Relaxed structures: TiHfCN

In TiHfCN, every Ti atom was replaced by V or Zr. Each began in the structure of TiHfCN, and the atoms and the lattice relaxed within its symmetry.

VHfCN (R3m), unstable to distortion according to a learned potential, relaxed in PBE (VASP):
{"group": "R3m", "cell": {"a": 3.108, "c": 15.085}, "sites": [["C", "3a", 0, 0, 0.7566], ["Hf", "3a", 0, 0, 0.0007], ["N", "3a", 0, 0, 0.2457], ["V", "3a", 0, 0, 0.497]]}

VHfCN (R3m), held on the lattice of TiHfCN, relaxed in PBE (VASP):
{"group": "R3m", "cell": {"a": 3.154, "c": 15.402}, "sites": [["C", "3a", 0, 0, 0.7562], ["Hf", "3a", 0, 0, 0.0008], ["N", "3a", 0, 0, 0.2467], ["V", "3a", 0, 0, 0.4962]]}
